Relaxed structures: Mg3GeN

In Mg3GeN, every Mg atom was replaced by Cu, Zn or Cd. Each began in the structure of Mg3GeN, and the atoms and the lattice relaxed within its symmetry.

Mg3GeN (Pm-3m), relaxed in r2SCAN (our DFT code):
{"group": "Pm-3m", "cell": {"a": 4.237}, "sites": [["Ge", "1a", 0, 0, 0], ["Mg", "3c", 0, 0.5, 0.5], ["N", "1b", 0.5, 0.5, 0.5]]}

Mg3GeN (Pm-3m), relaxed in N12 (VASP):
{"group": "Pm-3m", "cell": {"a": 4.198}, "sites": [["Ge", "1a", 0, 0, 0], ["Mg", "3c", 0, 0.5, 0.5], ["N", "1b", 0.5, 0.5, 0.5]]}

Mg3GeN (Pm-3m), relaxed in r2SCAN+SOC (our DFT code):
{"group": "Pm-3m", "cell": {"a": 4.237}, "sites": [["Ge", "1a", 0, 0, 0], ["Mg", "3c", 0, 0.5, 0.5], ["N", "1b", 0.5, 0.5, 0.5]]}

Mg3GeN (Pm-3m), relaxed in HSE06 (our DFT code):
{"group": "Pm-3m", "cell": {"a": 4.243}, "sites": [["Ge", "1a", 0, 0, 0], ["Mg", "3c", 0, 0.5, 0.5], ["N", "1b", 0.5, 0.5, 0.5]]}

Mg3GeN (Pm-3m), relaxed in WC (SIESTA):
{"group": "Pm-3m", "cell": {"a": 4.277}, "sites": [["Ge", "1a", 0, 0, 0], ["Mg", "3c", 0, 0.5, 0.5], ["N", "1b", 0.5, 0.5, 0.5]]}

Cu3GeN (Pm-3m), unstable to distortion according to a learned potential, relaxed in N12 (VASP):
{"group": "Pm-3m", "cell": {"a": 3.938}, "sites": [["Cu", "3c", 0, 0.5, 0.5], ["Ge", "1a", 0, 0, 0], ["N", "1b", 0.5, 0.5, 0.5]]}

Cu3GeN (Pm-3m), unstable to distortion according to a learned potential, relaxed in r2SCAN+SOC (our DFT code):
{"group": "Pm-3m", "cell": {"a": 3.957}, "sites": [["Cu", "3c", 0, 0.5, 0.5], ["Ge", "1a", 0, 0, 0], ["N", "1b", 0.5, 0.5, 0.5]]}

Cu3GeN (Pm-3m), unstable to distortion according to a learned potential, relaxed in HSE06 (our DFT code):
{"group": "Pm-3m", "cell": {"a": 3.98}, "sites": [["Cu", "3c", 0, 0.5, 0.5], ["Ge", "1a", 0, 0, 0], ["N", "1b", 0.5, 0.5, 0.5]]}

Cu3GeN (Pm-3m), unstable to distortion according to a learned potential, relaxed in WC (SIESTA):
{"group": "Pm-3m", "cell": {"a": 3.961}, "sites": [["Cu", "3c", 0, 0.5, 0.5], ["Ge", "1a", 0, 0, 0], ["N", "1b", 0.5, 0.5, 0.5]]}

Zn3GeN (Pm-3m), unstable to distortion according to a learned potential, relaxed in r2SCAN (our DFT code):
{"group": "Pm-3m", "cell": {"a": 4.132}, "sites": [["Ge", "1a", 0, 0, 0], ["N", "1b", 0.5, 0.5, 0.5], ["Zn", "3c", 0, 0.5, 0.5]]}

Zn3GeN (Pm-3m), unstable to distortion according to a learned potential, relaxed in PBEsol (our DFT code):
{"group": "Pm-3m", "cell": {"a": 4.118}, "sites": [["Ge", "1a", 0, 0, 0], ["N", "1b", 0.5, 0.5, 0.5], ["Zn", "3c", 0, 0.5, 0.5]]}

Zn3GeN (Pm-3m), unstable to distortion according to a learned potential, relaxed in N12 (VASP):
{"group": "Pm-3m", "cell": {"a": 4.117}, "sites": [["Ge", "1a", 0, 0, 0], ["N", "1b", 0.5, 0.5, 0.5], ["Zn", "3c", 0, 0.5, 0.5]]}

Zn3GeN (Pm-3m), unstable to distortion according to a learned potential, relaxed in r2SCAN+SOC (our DFT code):
{"group": "Pm-3m", "cell": {"a": 4.132}, "sites": [["Ge", "1a", 0, 0, 0], ["N", "1b", 0.5, 0.5, 0.5], ["Zn", "3c", 0, 0.5, 0.5]]}

Zn3GeN (Pm-3m), unstable to distortion according to a learned potential, relaxed in HSE06 (our DFT code):
{"group": "Pm-3m", "cell": {"a": 4.159}, "sites": [["Ge", "1a", 0, 0, 0], ["N", "1b", 0.5, 0.5, 0.5], ["Zn", "3c", 0, 0.5, 0.5]]}

Zn3GeN (Pm-3m), unstable to distortion according to a learned potential, relaxed in WC (SIESTA):
{"group": "Pm-3m", "cell": {"a": 4.128}, "sites": [["Ge", "1a", 0, 0, 0], ["N", "1b", 0.5, 0.5, 0.5], ["Zn", "3c", 0, 0.5, 0.5]]}

Cd3GeN (Pm-3m), unstable to distortion according to a learned potential, relaxed in PBEsol (our DFT code):
{"group": "Pm-3m", "cell": {"a": 4.521}, "sites": [["Cd", "3c", 0, 0.5, 0.5], ["Ge", "1a", 0, 0, 0], ["N", "1b", 0.5, 0.5, 0.5]]}

Cd3GeN (Pm-3m), unstable to distortion according to a learned potential, relaxed in N12 (VASP):
{"group": "Pm-3m", "cell": {"a": 4.539}, "sites": [["Cd", "3c", 0, 0.5, 0.5], ["Ge", "1a", 0, 0, 0], ["N", "1b", 0.5, 0.5, 0.5]]}

Cd3GeN (Pm-3m), unstable to distortion according to a learned potential, relaxed in r2SCAN+SOC (our DFT code):
{"group": "Pm-3m", "cell": {"a": 4.553}, "sites": [["Cd", "3c", 0, 0.5, 0.5], ["Ge", "1a", 0, 0, 0], ["N", "1b", 0.5, 0.5, 0.5]]}

Cd3GeN (Pm-3m), unstable to distortion according to a learned potential, relaxed in HSE06 (our DFT code):
{"group": "Pm-3m", "cell": {"a": 4.564}, "sites": [["Cd", "3c", 0, 0.5, 0.5], ["Ge", "1a", 0, 0, 0], ["N", "1b", 0.5, 0.5, 0.5]]}

Cd3GeN (Pm-3m), unstable to distortion according to a learned potential, relaxed in WC (SIESTA):
{"group": "Pm-3m", "cell": {"a": 4.547}, "sites": [["Cd", "3c", 0, 0.5, 0.5], ["Ge", "1a", 0, 0, 0], ["N", "1b", 0.5, 0.5, 0.5]]}

Cd3GeN (Pm-3m), held on the lattice of Mg3GeN, relaxed in r2SCAN (our DFT code):
{"group": "Pm-3m", "cell": {"a": 4.237}, "sites": [["Cd", "3c", 0, 0.5, 0.5], ["Ge", "1a", 0, 0, 0], ["N", "1b", 0.5, 0.5, 0.5]]}

Cd3GeN (Pm-3m), held on the lattice of Mg3GeN, relaxed in N12 (VASP):
{"group": "Pm-3m", "cell": {"a": 4.198}, "sites": [["Cd", "3c", 0, 0.5, 0.5], ["Ge", "1a", 0, 0, 0], ["N", "1b", 0.5, 0.5, 0.5]]}

Cd3GeN (Pm-3m), held on the lattice of Mg3GeN, relaxed in r2SCAN+SOC (our DFT code):
{"group": "Pm-3m", "cell": {"a": 4.237}, "sites": [["Cd", "3c", 0, 0.5, 0.5], ["Ge", "1a", 0, 0, 0], ["N", "1b", 0.5, 0.5, 0.5]]}

Cd3GeN (Pm-3m), held on the lattice of Mg3GeN, relaxed in HSE06 (our DFT code):
{"group": "Pm-3m", "cell": {"a": 4.243}, "sites": [["Cd", "3c", 0, 0.5, 0.5], ["Ge", "1a", 0, 0, 0], ["N", "1b", 0.5, 0.5, 0.5]]}

Cd3GeN (Pm-3m), held on the lattice of Mg3GeN, relaxed in WC (SIESTA):
{"group": "Pm-3m", "cell": {"a": 4.277}, "sites": [["Cd", "3c", 0, 0.5, 0.5], ["Ge", "1a", 0, 0, 0], ["N", "1b", 0.5, 0.5, 0.5]]}
